Tetragonal TiZr2Ru from first principles

TiZr2Ru was modelled from TiTa2Ru (I4/mmm) by replacing Ta by Zr.

Method
The geometry is from r2SCAN (500 eV cutoff) under symmetry constraints. Values from PBEsol follow a separate relaxation.

Computing times, on virtual CPUs of a shared AMD EPYC server
Method | k-points | One run
r2SCAN | 9×9×9 | 62 s on 1 CPU
PBEsol | 9×9×9 | 39 s on 1 CPU
r2SCAN+SOC | 9×9×9 | 2 min on 2 CPUs
HSE06 | 7×7×7 | 36 s on 8 CPUs
One run is the wall time to compute the 8-atom cell from scratch, at fixed geometry with those k-points, plus any analysis of its bands, orbitals and charges, which differs between methods.

The resistivity is only the part that phonons cause in a perfect, ordered crystal, by the Boltzmann equation with harmonic phonons and no thermal expansion. In tests, half of 74 compounds measured 1.1 to 2 times r2SCAN's value, or 1.2 to 2.1 times PBEsol's, in part from their defects. A quarter measured more, carbides often several times as much, and a few about a third less than was computed. The mean over directions is the inverse of the mean conductivity, and is near a polycrystal's value.

Structure
The crystal is tetragonal (I4/mmm). Its primitive cell in extended XYZ format, in Å:
8
Lattice="0 -4.5105 0 -4.5105 0 0 2.2552 -2.2552 -7.3365" pbc="T T T"
Ti -2.255 -2.255 -5.191
Ti 0 -4.51 -2.146
Ru -2.255 -4.51 -3.668
Ru 0 -2.255 -3.668
Zr 0 -2.255 0
Zr -2.255 0 0
Zr -2.255 -2.255 -2.076
Zr 0 -4.51 -5.261

Properties
Property | Method and value
Formation energy (eV/atom) | r2SCAN gives −0.329, PBEsol gives −0.304
Volume per atom (Å³) | r2SCAN gives 18.66, PBEsol gives 18.02
Resistivity from phonons at 300 K (mean over directions), in μΩ cm | r2SCAN gives 38.0, PBEsol gives 28.8
Bulk modulus (GPa) | PBEsol gives 136

It has no band gap in r2SCAN, and the states at the Fermi level are mainly Zr d and Ti d. It has none in HSE06 either.

Stability
At 0 K, r2SCAN finds no imaginary vibration in a supercell of 216 atoms.